AcAgSO6 (P312)

This crystal was derived from AcCuTeO6 (P312) by replacing Cu by Ag, then replacing Te by S.

VASP relaxed the cell in r2SCAN, with PBE PAW potentials (O, S, Ag, Ac), a 520 eV cutoff, Gaussian smearing of 0.1 eV. A copy was also relaxed with PBEsol (VASP).

Computing times, on virtual CPUs of a shared Intel Xeon server
Method | k-points | One run
r2SCAN (VASP) | 6×6×6 | 3.2 min on 1 CPU
PBEsol (VASP) | 6×6×6 | 79 s on 1 CPU
rMS-RPBEl (VASP) | 6×6×6 | 2.8 min on 1 CPU
One run is the wall time to compute the 9-atom cell from scratch, at fixed geometry with those k-points, plus any analysis of its bands, orbitals and charges, which differs between methods.

A machine-learned potential finds that this structure, once disturbed, distorts and gains at least 26 meV per atom. The formation energy's elemental references include the S8 molecule. Optical values are for the mean permittivity over polarisations, from direct transitions, broadened by 0.1 eV or more, and lack excitons, local fields and phonons. They have a k-mesh of their own (10×10×10), which can leave them a few per cent off. The k-mesh alone can make changes of about 3% in the density of states, so its trend here is hardly resolved.

The crystal is trigonal (P312). Its primitive cell in JSON:
{"lattice_angstrom": [[5.2228, 0.0, 0.0], [-2.6114, 4.5231, 0.0], [0.0, 0.0, 5.0336]], "species": ["O", "O", "O", "O", "O", "O", "Ag", "S", "Ac"], "fractional": [[0.4048, 0.0807, 0.8051], [0.9193, 0.3241, 0.8051], [0.6759, 0.5952, 0.8051], [0.9193, 0.5952, 0.1949], [0.6759, 0.0807, 0.1949], [0.4048, 0.3241, 0.1949], [0.0, 0.0, 0.0], [0.6667, 0.3333, 0.0], [0.3333, 0.6667, 0.5]]}

At 0 K, PBEsol finds it unstable, with imaginary vibration at the zone centre (down to 165i cm⁻¹).

Method | Formation energy (eV/atom) | Volume per atom (Å³) | Reflectance at 589 nm (%) | Refractive index at 589 nm
r2SCAN | −1.463 | 13.21 | 44.3 | 0.90
PBEsol | −1.436 | 13.03 | 33.5 | 0.94

It has no band gap in r2SCAN, and the states at the Fermi level are mainly O p and Ag d. The hybrid HSE06 in the program VASP has no result, as it failed a test of convergence.